Relaxed structures: TaSiC2

In TaSiC2, one C atom in 24 (site 1 of 6) was replaced by N, P or As. All runs used one cell of 48 atoms, in which the atoms and the lattice relaxed.

TaSiC2 (P3m1), relaxed in r2SCAN:
{"group": "P3m1", "cell": {"a": 3.212, "c": 16.385}, "sites": [["C", "1a", 0, 0, 0.1171], ["C", "1a", 0, 0, 0.6326], ["C", "1b", "1/3", "2/3", 0.2684], ["C", "1b", "1/3", "2/3", 0.9641], ["C", "1c", "2/3", "1/3", 0.4489], ["C", "1c", "2/3", "1/3", 0.8132], ["Si", "1a", 0, 0, 0.0004], ["Si", "1b", "1/3", "2/3", 0.1529], ["Si", "1b", "1/3", "2/3", 0.8471], ["Ta", "1a", 0, 0, 0.504], ["Ta", "1c", "2/3", "1/3", 0.3239], ["Ta", "1c", "2/3", "1/3", 0.6812]]}

TaSiC2 (P3m1), relaxed in r2SCAN+D3(BJ)-ATM:
{"group": "P3m1", "cell": {"a": 3.204, "c": 16.354}, "sites": [["C", "1a", 0, 0, 0.1867], ["C", "1a", 0, 0, 0.5512], ["C", "1b", "1/3", "2/3", 0.3674], ["C", "1b", "1/3", "2/3", 0.8829], ["C", "1c", "2/3", "1/3", 0.0358], ["C", "1c", "2/3", "1/3", 0.7318], ["Si", "1b", "1/3", "2/3", 0.9997], ["Si", "1c", "2/3", "1/3", 0.1528], ["Si", "1c", "2/3", "1/3", 0.8472], ["Ta", "1a", 0, 0, 0.3186], ["Ta", "1a", 0, 0, 0.6762], ["Ta", "1b", "1/3", "2/3", 0.4959]]}

N substituting for C (site 1 of 6) in TaSiC2 (P3m1), 1 in 24, relaxed in r2SCAN:
{"group": "P3m1", "cell": {"a": 6.413, "c": 16.368}, "sites": [["C", "1a", 0, 0, 0.3674], ["C", "1b", "1/3", "2/3", 0.185], ["C", "1b", "1/3", "2/3", 0.5512], ["C", "1c", "2/3", "1/3", 0.036], ["C", "1c", "2/3", "1/3", 0.7323], ["C", "3d", 0.0004, 0.5002, 0.3679], ["C", "3d", 0.1658, 0.3317, 0.0343], ["C", "3d", 0.1658, 0.3317, 0.7333], ["C", "3d", 0.3319, 0.1659, 0.5511], ["C", "3d", 0.3332, 0.1666, 0.1861], ["C", "3d", 0.5007, 0.0014, 0.8836], ["N", "1a", 0, 0, 0.8841], ["Si", "1a", 0, 0, 0.0004], ["Si", "1c", "2/3", "1/3", 0.1537], ["Si", "1c", "2/3", "1/3", 0.8458], ["Si", "3d", 0.1662, 0.3324, 0.1533], ["Si", "3d", 0.17, 0.34, 0.8454], ["Si", "3d", 0.5006, 0.0013, 0], ["Ta", "1a", 0, 0, 0.4954], ["Ta", "1b", "1/3", "2/3", 0.3189], ["Ta", "1b", "1/3", "2/3", 0.6758], ["Ta", "3d", 0.3335, 0.1668, 0.3192], ["Ta", "3d", 0.3342, 0.1671, 0.6756], ["Ta", "3d", 0.5, 0.0001, 0.4963]]}

N substituting for C (site 1 of 6) in TaSiC2 (P3m1), 1 in 24, relaxed in PBE:
{"group": "P3m1", "cell": {"a": 6.439, "c": 16.449}, "sites": [["C", "1a", 0, 0, 0.3671], ["C", "1b", "1/3", "2/3", 0.1852], ["C", "1b", "1/3", "2/3", 0.5513], ["C", "1c", "2/3", "1/3", 0.036], ["C", "1c", "2/3", "1/3", 0.7324], ["C", "3d", 0.0005, 0.5002, 0.3677], ["C", "3d", 0.1659, 0.3318, 0.0344], ["C", "3d", 0.1659, 0.3318, 0.7332], ["C", "3d", 0.3316, 0.1658, 0.5514], ["C", "3d", 0.3332, 0.1666, 0.1863], ["C", "3d", 0.5007, 0.0014, 0.8836], ["N", "1a", 0, 0, 0.8841], ["Si", "1a", 0, 0, 0.0006], ["Si", "1c", "2/3", "1/3", 0.1537], ["Si", "1c", "2/3", "1/3", 0.846], ["Si", "3d", 0.1662, 0.3323, 0.1534], ["Si", "3d", 0.1702, 0.3403, 0.8454], ["Si", "3d", 0.5006, 0.0012, 0.0001], ["Ta", "1a", 0, 0, 0.495], ["Ta", "1b", "1/3", "2/3", 0.3189], ["Ta", "1b", "1/3", "2/3", 0.6757], ["Ta", "3d", 0.3336, 0.1668, 0.3192], ["Ta", "3d", 0.3342, 0.1671, 0.6757], ["Ta", "3d", 0.5001, 0.0002, 0.496]]}

N substituting for C (site 1 of 6) in TaSiC2 (P3m1), 1 in 24, relaxed in r2SCAN+D3(BJ)-ATM:
{"group": "P3m1", "cell": {"a": 6.397, "c": 16.337}, "sites": [["C", "1a", 0, 0, 0.3673], ["C", "1b", "1/3", "2/3", 0.1848], ["C", "1b", "1/3", "2/3", 0.5515], ["C", "1c", "2/3", "1/3", 0.036], ["C", "1c", "2/3", "1/3", 0.7325], ["C", "3d", 0.0004, 0.5002, 0.3678], ["C", "3d", 0.1658, 0.3316, 0.7335], ["C", "3d", 0.1658, 0.3317, 0.0343], ["C", "3d", 0.3319, 0.166, 0.5512], ["C", "3d", 0.3332, 0.1666, 0.1859], ["C", "3d", 0.5007, 0.0014, 0.8837], ["N", "1a", 0, 0, 0.8841], ["Si", "1a", 0, 0, 0.0004], ["Si", "1c", "2/3", "1/3", 0.1536], ["Si", "1c", "2/3", "1/3", 0.8459], ["Si", "3d", 0.1662, 0.3324, 0.1532], ["Si", "3d", 0.17, 0.3399, 0.8456], ["Si", "3d", 0.5007, 0.0013, 0.0001], ["Ta", "1a", 0, 0, 0.4953], ["Ta", "1b", "1/3", "2/3", 0.3187], ["Ta", "1b", "1/3", "2/3", 0.6759], ["Ta", "3d", 0.0001, 0.5, 0.4962], ["Ta", "3d", 0.3336, 0.1668, 0.319], ["Ta", "3d", 0.3341, 0.167, 0.6757]]}

P substituting for C (site 1 of 6) in TaSiC2 (P3m1), 1 in 24, relaxed in r2SCAN:
{"group": "P3m1", "cell": {"a": 6.477, "c": 16.45}, "sites": [["C", "1a", 0, 0, 0.3675], ["C", "1b", "1/3", "2/3", 0.1907], ["C", "1b", "1/3", "2/3", 0.5462], ["C", "1c", "2/3", "1/3", 0.0353], ["C", "1c", "2/3", "1/3", 0.7303], ["C", "3d", 0.0019, 0.5009, 0.8825], ["C", "3d", 0.1685, 0.337, 0.7277], ["C", "3d", 0.1689, 0.3378, 0.04], ["C", "3d", 0.3319, 0.1659, 0.5496], ["C", "3d", 0.3342, 0.1671, 0.188], ["C", "3d", 0.5007, 0.0014, 0.3679], ["P", "1a", 0, 0, 0.8831], ["Si", "1a", 0, 0, 0.0163], ["Si", "1c", "2/3", "1/3", 0.1544], ["Si", "1c", "2/3", "1/3", 0.844], ["Si", "3d", 0.0009, 0.5005, 0.0009], ["Si", "3d", 0.1683, 0.3365, 0.1574], ["Si", "3d", 0.1843, 0.3686, 0.8392], ["Ta", "1a", 0, 0, 0.4952], ["Ta", "1b", "1/3", "2/3", 0.3224], ["Ta", "1b", "1/3", "2/3", 0.6705], ["Ta", "3d", "1/3", "1/6", 0.3206], ["Ta", "3d", 0.3341, 0.1671, 0.6736], ["Ta", "3d", 0.5012, 0.0025, 0.4955]]}

P substituting for C (site 1 of 6) in TaSiC2 (P3m1), 1 in 24, relaxed in PBE:
{"group": "P3m1", "cell": {"a": 6.503, "c": 16.526}, "sites": [["C", "1a", 0, 0, 0.3672], ["C", "1b", "1/3", "2/3", 0.191], ["C", "1b", "1/3", "2/3", 0.5464], ["C", "1c", "2/3", "1/3", 0.0353], ["C", "1c", "2/3", "1/3", 0.7303], ["C", "3d", 0.0016, 0.5008, 0.8826], ["C", "3d", 0.1683, 0.3367, 0.7275], ["C", "3d", 0.169, 0.3381, 0.04], ["C", "3d", 0.3318, 0.1659, 0.5498], ["C", "3d", 0.3342, 0.1671, 0.1881], ["C", "3d", 0.5008, 0.0016, 0.3677], ["P", "1a", 0, 0, 0.8832], ["Si", "1a", 0, 0, 0.0166], ["Si", "1c", "2/3", "1/3", 0.1544], ["Si", "1c", "2/3", "1/3", 0.8442], ["Si", "3d", 0.0009, 0.5005, 0.001], ["Si", "3d", 0.1683, 0.3365, 0.1575], ["Si", "3d", 0.1846, 0.3692, 0.8392], ["Ta", "1a", 0, 0, 0.4947], ["Ta", "1b", "1/3", "2/3", 0.3226], ["Ta", "1b", "1/3", "2/3", 0.6707], ["Ta", "3d", 0.3333, 0.1667, 0.3205], ["Ta", "3d", 0.3343, 0.1671, 0.6736], ["Ta", "3d", 0.5012, 0.0024, 0.4952]]}

P substituting for C (site 1 of 6) in TaSiC2 (P3m1), 1 in 24, relaxed in r2SCAN+D3(BJ)-ATM:
{"group": "P3m1", "cell": {"a": 6.461, "c": 16.418}, "sites": [["C", "1a", 0, 0, 0.3674], ["C", "1b", "1/3", "2/3", 0.1905], ["C", "1b", "1/3", "2/3", 0.5462], ["C", "1c", "2/3", "1/3", 0.0353], ["C", "1c", "2/3", "1/3", 0.7306], ["C", "3d", 0.0017, 0.5009, 0.8827], ["C", "3d", 0.1685, 0.337, 0.7279], ["C", "3d", 0.169, 0.3379, 0.04], ["C", "3d", 0.3319, 0.1659, 0.5497], ["C", "3d", 0.3342, 0.1671, 0.1878], ["C", "3d", 0.5007, 0.0014, 0.3679], ["P", "1a", 0, 0, 0.8832], ["Si", "1a", 0, 0, 0.0163], ["Si", "1c", "2/3", "1/3", 0.1543], ["Si", "1c", "2/3", "1/3", 0.8443], ["Si", "3d", 0.0009, 0.5005, 0.001], ["Si", "3d", 0.1683, 0.3365, 0.1574], ["Si", "3d", 0.1843, 0.3686, 0.8394], ["Ta", "1a", 0, 0, 0.4951], ["Ta", "1b", "1/3", "2/3", 0.3222], ["Ta", "1b", "1/3", "2/3", 0.6705], ["Ta", "3d", 0.3333, 0.1667, 0.3203], ["Ta", "3d", 0.3341, 0.1671, 0.6737], ["Ta", "3d", 0.5013, 0.0025, 0.4954]]}

As substituting for C (site 1 of 6) in TaSiC2 (P3m1), 1 in 24, relaxed in r2SCAN:
{"group": "P3m1", "cell": {"a": 6.492, "c": 16.464}, "sites": [["As", "1a", 0, 0, 0.8836], ["C", "1a", 0, 0, 0.3674], ["C", "1b", "1/3", "2/3", 0.192], ["C", "1b", "1/3", "2/3", 0.5451], ["C", "1c", "2/3", "1/3", 0.0352], ["C", "1c", "2/3", "1/3", 0.7299], ["C", "3d", 0.0026, 0.5013, 0.8822], ["C", "3d", 0.1688, 0.3376, 0.7265], ["C", "3d", 0.1695, 0.339, 0.0411], ["C", "3d", 0.3316, 0.1658, 0.5493], ["C", "3d", 0.3345, 0.1672, 0.1884], ["C", "3d", 0.5009, 0.0019, 0.368], ["Si", "1a", 0, 0, 0.0199], ["Si", "1c", "2/3", "1/3", 0.1545], ["Si", "1c", "2/3", "1/3", 0.8436], ["Si", "3d", 0.0014, 0.5007, 0.001], ["Si", "3d", 0.1687, 0.3375, 0.1583], ["Si", "3d", 0.1872, 0.3744, 0.8378], ["Ta", "1a", 0, 0, 0.4949], ["Ta", "1b", "1/3", "2/3", 0.3233], ["Ta", "1b", "1/3", "2/3", 0.6696], ["Ta", "3d", 0.3333, "1/6", 0.3209], ["Ta", "3d", 0.3342, 0.1671, 0.6731], ["Ta", "3d", 0.5015, 0.0029, 0.4954]]}

As substituting for C (site 1 of 6) in TaSiC2 (P3m1), 1 in 24, relaxed in PBE:
{"group": "P3m1", "cell": {"a": 6.519, "c": 16.539}, "sites": [["As", "1a", 0, 0, 0.8838], ["C", "1a", 0, 0, 0.3671], ["C", "1b", "1/3", "2/3", 0.1924], ["C", "1b", "1/3", "2/3", 0.5453], ["C", "1c", "2/3", "1/3", 0.0351], ["C", "1c", "2/3", "1/3", 0.7299], ["C", "3d", 0.0022, 0.5011, 0.8823], ["C", "3d", 0.1686, 0.3372, 0.7262], ["C", "3d", 0.1697, 0.3394, 0.0412], ["C", "3d", 0.3314, 0.1657, 0.5494], ["C", "3d", 0.3345, 0.1672, 0.1885], ["C", "3d", 0.5011, 0.0021, 0.3677], ["Si", "1a", 0, 0, 0.0205], ["Si", "1c", "2/3", "1/3", 0.1545], ["Si", "1c", "2/3", "1/3", 0.8438], ["Si", "3d", 0.0014, 0.5007, 0.0011], ["Si", "3d", 0.1688, 0.3376, 0.1584], ["Si", "3d", 0.1877, 0.3754, 0.8377], ["Ta", "1a", 0, 0, 0.4944], ["Ta", "1b", "1/3", "2/3", 0.3236], ["Ta", "1b", "1/3", "2/3", 0.6698], ["Ta", "3d", 0.3333, 0.1667, 0.3208], ["Ta", "3d", 0.3345, 0.1672, 0.6731], ["Ta", "3d", 0.5014, 0.0028, 0.4951]]}

As substituting for C (site 1 of 6) in TaSiC2 (P3m1), 1 in 24, relaxed in r2SCAN+D3(BJ)-ATM:
{"group": "P3m1", "cell": {"a": 6.476, "c": 16.431}, "sites": [["As", "1a", 0, 0, 0.8837], ["C", "1a", 0, 0, 0.3674], ["C", "1b", "1/3", "2/3", 0.1918], ["C", "1b", "1/3", "2/3", 0.5451], ["C", "1c", "2/3", "1/3", 0.0352], ["C", "1c", "2/3", "1/3", 0.7302], ["C", "3d", 0.0024, 0.5012, 0.8824], ["C", "3d", 0.1688, 0.3377, 0.7267], ["C", "3d", 0.1695, 0.3391, 0.0411], ["C", "3d", 0.3315, 0.1658, 0.5494], ["C", "3d", 0.3345, 0.1672, 0.1881], ["C", "3d", 0.5009, 0.0019, 0.3679], ["Si", "1a", 0, 0, 0.02], ["Si", "1c", "2/3", "1/3", 0.1544], ["Si", "1c", "2/3", "1/3", 0.8439], ["Si", "3d", 0.0014, 0.5007, 0.0011], ["Si", "3d", 0.1688, 0.3375, 0.1582], ["Si", "3d", 0.1872, 0.3745, 0.838], ["Ta", "1a", 0, 0, 0.4949], ["Ta", "1b", "1/3", "2/3", 0.3231], ["Ta", "1b", "1/3", "2/3", 0.6696], ["Ta", "3d", 0.3333, 0.1667, 0.3206], ["Ta", "3d", 0.3343, 0.1671, 0.6732], ["Ta", "3d", 0.5015, 0.003, 0.4953]]}
